Relaxed structures: Au3Sn2Bi2

Films of Au3Sn2Bi2 with (110) faces were cut to different thicknesses. Each has the bulk's composition, and bare surfaces. Indices refer to the conventional cell of the ordered crystal (C2/m). The in-plane lattice was held at the bulk's, and all atoms relaxed.

The (110) surface of Au3Sn2Bi2 (C2/m), 4.0 Å film, relaxed in r2SCAN:
7
Lattice="6.7871 -0.0578 0 -3.1208 6.6347 0 0 0 15.956" pbc="T T F"
Sn 1.204 1.351 6.81
Bi -0.735 3.78 6.988
Au 3.464 2.671 7.892
Au 5.393 0.763 7.978
Au -2.586 5.547 8.064
Bi 1.614 4.438 8.968
Sn 2.796 0.232 9.146

The (110) surface of Au3Sn2Bi2 (C2/m), 4.0 Å film, relaxed in PBEsol:
7
Lattice="6.7774 -0.001 0 -3.0621 6.4832 0 0 0 15.956" pbc="T T F"
Sn 1.221 1.305 6.78
Bi -0.712 3.654 7.002
Au 3.456 2.655 7.865
Au 5.392 0.793 7.978
Au -2.511 5.414 8.091
Bi 1.656 4.415 8.954
Sn 2.785 0.281 9.176

The (110) surface of Au3Sn2Bi2 (C2/m), 8.1 Å film, relaxed in r2SCAN:
14
Lattice="6.7871 -0.0578 0 -3.1208 6.6347 0 0 0 19.9836" pbc="T T F"
Bi -1.647 3.988 7.063
Sn 1.059 0.307 7.484
Bi 1.535 4.619 7.472
Au 5.282 0.76 8.11
Au 2.902 2.229 8.366
Au -2.2 4.989 9.712
Sn 0.128 6.49 9.934
Sn -0.644 2.548 10.049
Au 1.684 4.05 10.272
Au 6.491 0.117 11.617
Au 4.11 1.586 11.874
Sn 1.547 2.097 12.499
Bi -2.05 4.42 12.512
Bi 1.132 5.051 12.92

The (110) surface of Au3Sn2Bi2 (C2/m), 8.1 Å film, relaxed in PBEsol:
14
Lattice="6.7774 -0.001 0 -3.0621 6.4832 0 0 0 19.9836" pbc="T T F"
Bi -1.598 3.764 7.105
Sn 1.102 0.312 7.485
Bi 1.634 4.546 7.503
Au 5.323 0.791 8.145
Au 2.969 2.216 8.464
Au -2.226 4.857 9.674
Sn 0.123 6.316 9.926
Sn -0.563 2.547 10.057
Au 1.785 4.006 10.309
Au 6.43 0.163 11.52
Au 4.076 1.588 11.839
Sn 1.52 2.068 12.499
Bi 4.703 4.316 12.481
Bi 1.158 5.098 12.879

The (110) surface of Au3Sn2Bi2 (C2/m), 12.1 Å film, relaxed in r2SCAN:
21
Lattice="6.7871 -0.0578 0 -3.1208 6.6347 0 0 0 24.0112" pbc="T T F"
Sn 1.052 0.831 6.643
Bi -1.363 4.249 7.077
Au 3.071 2.523 7.363
Au 5.465 1.24 7.924
Bi 1.535 4.63 8.404
Au -2.515 5.984 9.044
Sn 3.002 0.755 9.47
Sn -0.381 1.483 10.56
Au 1.828 3.091 10.826
Bi 4.218 4.672 11.537
Au 3.999 1.583 12.006
Bi 0.659 5.13 12.474
Au 6.171 0.076 13.185
Sn 1.592 1.741 13.451
Sn 4.997 2.412 14.541
Au 0.606 3.875 14.967
Bi 3.343 5.172 15.608
Au 2.533 1.927 16.088
Au 4.928 0.643 16.648
Bi -0.546 5.61 16.934
Sn 0.159 2.394 17.368

The (110) surface of Au3Sn2Bi2 (C2/m), 12.1 Å film, relaxed in PBEsol:
21
Lattice="6.7774 -0.001 0 -3.0621 6.4832 0 0 0 24.0112" pbc="T T F"
Sn 0.957 0.7 6.659
Bi -1.353 3.929 7.19
Au 3.018 2.337 7.312
Au 5.361 1.051 7.998
Bi 1.607 4.492 8.376
Au -2.49 5.742 9.075
Sn 2.907 0.7 9.518
Sn -0.376 1.478 10.554
Au 1.855 3.043 10.832
Bi 4.275 4.565 11.588
Au 4.007 1.586 12.006
Bi 0.677 5.09 12.423
Au 6.158 0.129 13.179
Sn 1.612 1.695 13.457
Sn 5.107 2.472 14.493
Au 0.665 3.915 14.936
Bi 3.344 5.163 15.635
Au 2.653 2.121 16.013
Au 4.996 0.835 16.7
Bi -0.472 5.727 16.821
Sn 0.279 2.473 17.352
